Relaxed structures: HfVS2Se2

One point defect at a time was put into a sheet of HfVS2Se2: Hf vacancy; Se vacancy. The perfect cell has 36 atoms. Its lattice was held, and the atoms relaxed.

A sheet of HfVS2Se2, spin-polarized, relaxed in PBEsol:
36
Lattice="6.0006 -10.3361 0 6.0006 10.3361 0 0 0 16.1726" pbc="T T F"
Se 5.102 -8.613 6.505
Se 5.102 -5.168 6.505
Se 5.102 -1.723 6.505
Se 5.102 1.723 6.505
Se 5.102 5.168 6.505
Se 5.102 8.613 6.505
S 7.907 -6.891 6.645
S 7.907 -3.445 6.645
S 1.906 0 6.645
S 7.907 0 6.645
S 7.907 3.445 6.645
S 7.907 6.891 6.645
V 6.001 -6.891 8.086
Hf 3 -5.168 8.086
V 6.001 -3.445 8.086
Hf 3 -1.723 8.086
Hf 9.001 -1.723 8.086
V 0 0 8.086
V 6.001 0 8.086
Hf 3 1.723 8.086
Hf 9.001 1.723 8.086
V 6.001 3.445 8.086
Hf 3 5.168 8.086
V 6.001 6.891 8.086
S 4.094 -6.891 9.527
S 4.094 -3.445 9.527
S 4.094 0 9.527
S 10.095 0 9.527
S 4.094 3.445 9.527
S 4.094 6.891 9.527
Se 6.899 -8.613 9.667
Se 6.899 -5.168 9.667
Se 6.899 -1.723 9.667
Se 6.899 1.723 9.667
Se 6.899 5.168 9.667
Se 6.899 8.613 9.667

A neutral Hf vacancy in a sheet of HfVS2Se2, 36-atom cell, spin-polarized, relaxed in PBEsol:
35
Lattice="6.0006 -10.3361 0 6.0006 10.3361 0 0 0 16.1726" pbc="T T F"
Se 5.091 -8.628 6.498
Se 5.022 -5.208 6.487
Se 5.094 -1.753 6.461
Se 5.103 1.686 6.454
Se 5.178 5.215 6.573
Se 5.163 8.705 6.598
S 7.876 -6.856 6.673
S 7.847 -3.42 6.667
S 7.903 -0.153 6.728
S 1.919 0.018 6.65
S 7.899 3.392 6.657
S 7.87 6.908 6.683
V 6.104 -3.534 7.956
Hf 8.964 1.617 8.048
V 5.917 3.202 7.989
Hf 3.094 5.264 8.036
V 5.96 -6.756 8.066
Hf 3.06 -1.733 8.077
V 6.169 -0.273 8.113
Hf 2.926 1.707 8.084
V 11.904 0.136 8.176
Hf 8.83 5.166 8.174
V 5.914 7.22 8.189
S 10.07 -3.289 9.415
S 4.108 -6.928 9.47
S 4.118 -3.473 9.476
S 4.128 -0.011 9.476
S 10.2 0.039 9.507
S 4.133 3.455 9.465
Se 6.912 -5.13 9.64
Se 6.966 -1.814 9.587
Se 6.88 1.646 9.644
Se 6.937 -8.513 9.716
Se 6.808 5.138 9.657
Se 6.959 8.677 9.719

A neutral Se vacancy in a sheet of HfVS2Se2, 36-atom cell, spin-polarized, relaxed in PBEsol:
35
Lattice="6.0006 -10.3361 0 6.0006 10.3361 0 0 0 16.1726" pbc="T T F"
Se 5.107 -5.164 6.364
Se 5.107 1.719 6.364
Se 5.171 -8.644 6.534
Se 5.171 5.198 6.534
S 7.924 -6.85 6.598
Se 5.085 -1.723 6.566
S 7.924 3.405 6.598
S 7.906 -3.403 6.653
S 1.794 0.019 6.73
S 7.906 -0.042 6.653
S 7.794 6.872 6.73
V 6.003 -6.765 8.037
Hf 3.099 -5.212 7.986
Hf 9.023 1.708 8.03
Hf 3.099 1.766 7.986
V 6.003 3.32 8.037
Hf 3.022 5.183 8.03
V 5.946 -3.595 8.075
Hf 3.009 -1.723 8.105
V 5.946 0.15 8.075
V 6.133 -9.982 8.32
Hf 8.652 -1.723 8.279
V 6.133 6.536 8.32
S 10.136 -0.056 9.418
S 4.135 6.947 9.418
S 4.086 -6.889 9.497
S 4.059 -3.491 9.514
S 4.059 0.045 9.514
S 4.086 3.444 9.497
Se 6.808 8.613 9.545
Se 7.01 -8.441 9.741
Se 6.936 -5.171 9.678
Se 6.936 1.726 9.678
Se 7.01 4.995 9.741
Se 6.703 -1.723 9.755

A neutral Se vacancy in a sheet of HfVS2Se2, 36-atom cell, spin-polarized, relaxed in r2SCAN:
35
Lattice="6.1507 -10.5947 0 6.1507 10.5947 0 0 0 16.1726" pbc="T T F"
Se 5.21 -5.278 6.356
Se 5.21 1.746 6.356
Se 5.312 -8.858 6.548
Se 5.312 5.326 6.548
S 8.127 -7.003 6.624
Se 5.192 -1.766 6.619
S 8.127 3.471 6.624
S 8.122 -3.474 6.692
S 8.122 -0.057 6.692
S 1.846 0.01 6.759
S 7.997 7.053 6.759
Hf 3.183 -5.341 7.949
Hf 3.183 1.809 7.949
V 6.165 -6.896 8.027
Hf 9.297 1.729 7.995
V 6.165 3.364 8.027
Hf 3.147 5.334 7.995
V 6.081 -3.662 8.076
Hf 3.021 -1.766 8.144
V 6.081 0.131 8.076
Hf 8.866 -1.766 8.32
V 6.297 -10.238 8.362
V 6.296 6.706 8.362
S 4.171 -7.054 9.437
S 10.362 -0.051 9.403
S 4.171 3.523 9.437
S 4.212 7.115 9.403
S 4.139 -3.597 9.479
S 4.139 0.065 9.479
Se 7.122 -5.306 9.638
Se 7.122 1.775 9.638
Se 6.985 8.829 9.594
Se 7.19 -8.668 9.734
Se 7.19 5.136 9.734
Se 6.885 -1.766 9.765
